Relaxed structures: Ga7PAs4Sb2

One point defect at a time was put into Ga7PAs4Sb2: Sb vacancy (site 1 of 2); As-on-Sb antisite (site 2 of 2). The perfect cell has 28 atoms. Its lattice was held, and the atoms relaxed.

Ga7PAs4Sb2 (C2), relaxed in r2SCAN:
{"group": "C2", "cell": {"a": 5.775, "b": 40.347, "c": 4.084, "beta": 134.99}, "sites": [["As", "2b", 0, 0.324, 0.5], ["As", "2b", 0, 0.6061, 0.5], ["As", "2b", 0, 0.755, 0.5], ["As", "2b", 0, 0.893, 0.5], ["Ga", "2a", 0, 0.1407, 0], ["Ga", "2a", 0, 0.2895, 0], ["Ga", "2a", 0, 0.4275, 0], ["Ga", "2a", 0, 0.5714, 0], ["Ga", "2a", 0, 0.7204, 0], ["Ga", "2a", 0, 0.8586, 0], ["Ga", "2a", 0, 0.9918, 0], ["P", "2b", 0, 0.4596, 0.5], ["Sb", "2b", 0, 0.0317, 0.5], ["Sb", "2b", 0, 0.1806, 0.5]]}

Ga7PAs4Sb2 (C2), relaxed in PBEsol:
{"group": "C2", "cell": {"a": 5.764, "b": 40.2, "c": 4.077, "beta": 134.99}, "sites": [["As", "2b", 0, 0.3241, 0.5], ["As", "2b", 0, 0.606, 0.5], ["As", "2b", 0, 0.755, 0.5], ["As", "2b", 0, 0.8931, 0.5], ["Ga", "2a", 0, 0.1407, 0], ["Ga", "2a", 0, 0.2896, 0], ["Ga", "2a", 0, 0.4276, 0], ["Ga", "2a", 0, 0.5714, 0], ["Ga", "2a", 0, 0.7204, 0], ["Ga", "2a", 0, 0.8587, 0], ["Ga", "2a", 0, 0.9917, 0], ["P", "2b", 0, 0.4597, 0.5], ["Sb", "2b", 0, 0.0316, 0.5], ["Sb", "2b", 0, 0.1805, 0.5]]}

A neutral Sb vacancy (site 1 of 2) in Ga7PAs4Sb2 (C2), 28-atom cell, relaxed in r2SCAN:
27
Lattice="-4.0846 -4.0848 0 -4.0835 4.0837 0 -2.0418 2.0418 -20.1733" pbc="T T T"
Sb -4.097 2.114 -18.855
Sb -8.201 2.125 -18.844
Ga -8.223 0.074 -17.234
Ga -4.161 0.1 -17.212
As -6.22 0.264 -15.765
As -6.189 4.106 -15.801
Ga -2.387 2.182 -14.761
Ga -6.684 2.256 -14.039
Sb -4.186 1.965 -12.898
Ga -3.868 -0.503 -11.725
Ga -3.94 3.76 -11.043
As -5.867 -0.078 -10.022
As -6.09 4.041 -9.983
Ga -6.044 -2.082 -8.55
Ga -6.018 1.982 -8.575
As -3.994 -2.078 -7.156
As -4.003 2.019 -7.146
Ga -8.113 -0.016 -5.735
Ga -4.023 -0.025 -5.745
As -6.076 0.006 -4.337
As -1.995 0.008 -4.333
Ga -6.105 -2.026 -2.929
Ga -6.105 2.057 -2.93
P -4.074 -2.005 -1.614
P -4.072 2.074 -1.617
Ga -8.175 0.039 -0.312
Ga -4.1 0.044 -0.295

A neutral Sb vacancy (site 1 of 2) in Ga7PAs4Sb2 (C2), 28-atom cell, relaxed in PBEsol:
27
Lattice="-4.0772 -4.0778 0 -4.0758 4.0764 0 -2.0379 2.0382 -20.0999" pbc="T T T"
Sb -4.082 2.093 -18.771
Sb -8.191 2.11 -18.744
Ga -8.199 0.049 -17.141
Ga -4.139 0.093 -17.113
As -6.198 0.274 -15.673
As -6.167 4.051 -15.696
Ga -2.373 2.164 -14.704
Ga -6.722 2.216 -13.922
Sb -4.198 1.967 -12.863
Ga -3.873 -0.485 -11.709
Ga -3.923 3.815 -11.065
As -5.839 -0.062 -10.018
As -6.084 4.054 -9.99
Ga -5.997 1.999 -8.579
Ga -6.043 -2.064 -8.548
As -3.985 -2.071 -7.16
As -3.997 2.024 -7.135
Ga -8.095 -0.008 -5.725
Ga -4.016 -0.026 -5.74
As -6.063 0.006 -4.324
As -1.991 0.009 -4.323
Ga -6.095 -2.026 -2.913
Ga -6.092 2.053 -2.913
P -4.065 -2.005 -1.599
P -4.063 2.063 -1.599
Ga -8.155 0.033 -0.303
Ga -4.096 0.035 -0.274

A neutral As-on-Sb antisite (site 2 of 2) in Ga7PAs4Sb2 (C2), 28-atom cell, relaxed in r2SCAN:
28
Lattice="-4.0846 -4.0848 0 -4.0835 4.0837 0 -2.0418 2.0418 -20.1733" pbc="T T T"
As -8.168 2.041 -18.902
Sb -4.084 2.042 -18.888
Ga -4.084 -0.089 -17.387
Ga -8.168 0.088 -17.387
As -6.126 -0.001 -15.972
As -6.126 4.083 -15.972
Ga -6.097 2.042 -14.559
Ga -2.071 2.041 -14.559
Sb -8.168 2.041 -12.961
Sb -4.084 2.042 -12.911
Ga -8.167 0.013 -11.314
Ga -4.085 -0.014 -11.314
As -6.126 -0.001 -9.901
As -2.042 0 -9.906
Ga -6.122 2.044 -8.492
Ga -2.046 2.039 -8.492
As -4.084 -2.043 -7.087
As -4.084 2.042 -7.08
Ga -8.159 0.001 -5.674
Ga -4.093 -0.002 -5.674
As -6.126 -0.001 -4.25
As -2.042 0 -4.286
Ga -2.042 2.019 -2.862
Ga -6.125 2.064 -2.862
P -4.084 -2.043 -1.549
P -4.084 2.042 -1.548
Ga -8.092 -0.001 -0.232
Ga -4.16 -0.001 -0.232

A neutral As-on-Sb antisite (site 2 of 2) in Ga7PAs4Sb2 (C2), 28-atom cell, relaxed in PBEsol:
28
Lattice="-4.0772 -4.0778 0 -4.0758 4.0764 0 -2.0379 2.0382 -20.0999" pbc="T T T"
As -8.153 2.037 -18.838
Sb -4.076 2.038 -18.821
Ga -4.076 -0.091 -17.326
Ga -8.153 0.089 -17.326
As -6.115 -0.001 -15.916
As -6.114 4.076 -15.916
Ga -6.082 2.038 -14.508
Ga -2.07 2.038 -14.508
Sb -8.153 2.037 -12.92
Sb -4.076 2.038 -12.862
Ga -8.151 0.015 -11.273
Ga -4.078 -0.018 -11.273
As -6.115 -0.001 -9.864
As -2.038 0 -9.871
Ga -6.109 2.041 -8.46
Ga -2.043 2.035 -8.46
As -4.077 -2.039 -7.06
As -4.076 2.038 -7.051
Ga -8.143 0.001 -5.65
Ga -4.087 -0.003 -5.65
As -2.038 0 -4.268
As -6.115 -0.001 -4.228
Ga -2.039 2.015 -2.847
Ga -6.114 2.061 -2.847
P -4.077 -2.039 -1.542
P -4.076 2.038 -1.542
Ga -8.077 -0.001 -0.236
Ga -4.152 -0.001 -0.236
